Magnetic moments of Na2CoTi3O8 (R3)

The starting structure is that of Li2MnV3O8 (R3), with Mn replaced by Co, Li replaced by Na, and V replaced by Ti.

Method
VASP relaxed the atoms and the lattice in PBE+U, with PBE PAW potentials (O, Na_pv, Ti_pv, Co), a 520 eV cutoff, Gaussian smearing of 0.05 eV, U = 3.32 eV on Co d and 4×4×3 k-points along the computed cell's own vectors. r2SCAN was run once at that geometry, with no U, from the same starting spins. The spins are collinear and spin–orbit coupling is left out, so no moment has an orbital part. An atom's moment is the part within a sphere round it, so the atoms' moments needn't add up to the cell's. In a test, such moments on V to Ni lay typically 0.2 to 0.4 μB from measured ordered moments. In a test, a search of spin orders like the one below ended with antiparallel spins for three in four known antiferromagnets, and with parallel ones for seven in eight ferromagnets.

Computing times, on virtual CPUs of a shared server
Method | k-points | Work | Runs | Total CPU time
PBE+U (VASP) | 4×4×3 | 1 cell of 28 atoms, relaxed | 11 | 28 h
r2SCAN (VASP) | 4×4×3 | 1 cell of 28 atoms, fixed geometry | 1 | 3.3 h
A total includes any relaxation, mostly from another method's geometry, and further runs for band edges, spin states, other properties or references, whose cells and meshes can differ.

The PBE+U formation energy is against the pure elements, each relaxed by the same method but with no U on Co. It includes the fitted corrections of Wang et al. (2021) that the Materials Project uses: −0.687 eV for each O and −1.638 eV for each Co. In a test on known compounds, such values lay typically 0.05 eV per atom from measured enthalpies, and over 0.18 in one case of ten. It doesn't show whether the crystal is stable against other compounds.

Structure
The crystal is trigonal (R3). Its 28-atom cell in fractional coordinates:
a, b, c = 6.05, 6.607, 8.958 Å; α, β, γ = 83.16°, 90°, 90°
O 0 0.4644 0.7322
O 0.9983 0.0664 0.7614
O 0.229 0.2937 0.534
O 0.7727 0.2954 0.5324
O 0.2286 0.7255 0.4819
O 0.7666 0.7303 0.477
O 0.0048 0.9589 0.2484
O 0 0.5525 0.2762
O 0.5 0.9644 0.2322
O 0.4983 0.5664 0.2614
O 0.729 0.7937 0.034
O 0.2727 0.7954 0.0324
O 0.7286 0.2255 0.9819
O 0.2666 0.2303 0.977
O 0.5048 0.4589 0.7484
O 0.5 0.0525 0.7762
Na 0 0.7369 0.8685
Na 0 0.0062 0.5031
Na 0.5 0.2369 0.3685
Na 0.5 0.5062 0.0031
Ti 0.2345 0.24 0.7618
Ti 0.741 0.2646 0.7372
Ti 0.0246 0.499 0.5028
Ti 0.7345 0.74 0.2618
Ti 0.241 0.7646 0.2372
Ti 0.5246 0.999 0.0028
Co 0 0.171 0.0855
Co 0.5 0.671 0.5855

Spin moments in μB, in the same order of atoms:
PBE+U: 0.00 0.00 −0.01 −0.01 −0.04 −0.04 0.04 0.00 0.00 0.00 0.01 0.01 0.04 0.04 −0.04 0.00 0.00 0.00 0.00 0.00 0.01 −0.01 −0.01 −0.01 0.01 0.01 2.66 −2.66
r2SCAN: 0.00 0.00 0.00 0.00 −0.07 −0.08 0.07 0.00 0.00 0.00 0.00 0.00 0.07 0.08 −0.07 0.00 0.00 0.00 0.00 0.00 0.00 −0.01 −0.01 0.00 0.01 0.01 2.62 −2.62

Results
Property | Method and value
Net spin moment of the 28-atom cell | PBE+U gives 0.00 μB, r2SCAN gives 0.00 μB
Formation energy | PBE+U gives −2.847 eV/atom
Volume | PBE+U gives 12.70 Å³ per atom

In PBE+U the state given has antiparallel spins that cancel, and a gap at the computed k-points. Its spins started with sizes of 4 μB on Co. The cell was doubled to hold this order. The crystal was first relaxed from a start with parallel spins, and two other patterns of signs were then tried at that geometry. The lower lay 114 meV per atom of Co below the first state, so it was relaxed in its turn and is the one given. The first had parallel spins, with a net moment of 6.00 μB for this cell. An order that wasn't tried may lie lower. The relaxation kept the symmetry of the atoms and their starting spins. Any distortions of under 0.02 Å were then averaged out.